Crystal record: CoMn3B2 (Fmm2)

CoMn3B2 was modelled from CoNi3B2 (Fmm2; itself made from Ni2B by substitution) by replacing Ni by Mn.

We optimised the atoms and lattice with plane-wave PBE in Quantum ESPRESSO, keeping the symmetry. For comparison we relaxed it with the machine-learned potential MACE-MPA-0.

Computing times, on virtual CPUs of a shared server
Method | k-points | One run
PBE (Quantum ESPRESSO) | 12×12×12 | 2.9 min on 16 CPUs
MACE-MPA-0 | n/a | under 1 s on 1 CPU
One run is the wall time to compute the 6-atom cell from scratch, at fixed geometry with those k-points, plus any analysis of its bands, orbitals and charges, which differs between methods.

The density of states is a broadened average over interpolated bands, and can be 20% or more from the value at the Fermi level itself. The formation energy's elemental references include antiferromagnetic fcc Mn. The spins were started parallel, and another order may lie lower.

{"space_group": "Fmm2 (No. 42)", "abc_angstrom": [4.176, 7.063, 7.164], "angles": [90, 90, 90], "sites": [["B", "8b", 0.25, 0.25, 0.2487], ["Co", "4a", 0, 0, 0.666], ["Mn", "8c", 0, 0.1612, 0.0002], ["Mn", "4a", 0, 0, 0.3362]]}

Formation energy (eV/atom): PBE gives −0.331, MACE-MPA-0 gives −0.401
Spin moment per atom (μB): PBE gives 0.48
Volume per atom (Å³): PBE gives 8.80, MACE-MPA-0 gives 8.65
Bulk modulus (GPa): MACE-MPA-0 gives 223
Density of states at E_F (states/eV per atom): PBE gives 1.13

It has no band gap in PBE, and the states at the Fermi level are mainly Mn d and Co d.

At 0 K, MACE-MPA-0 finds no imaginary vibration in a supercell of 48 atoms.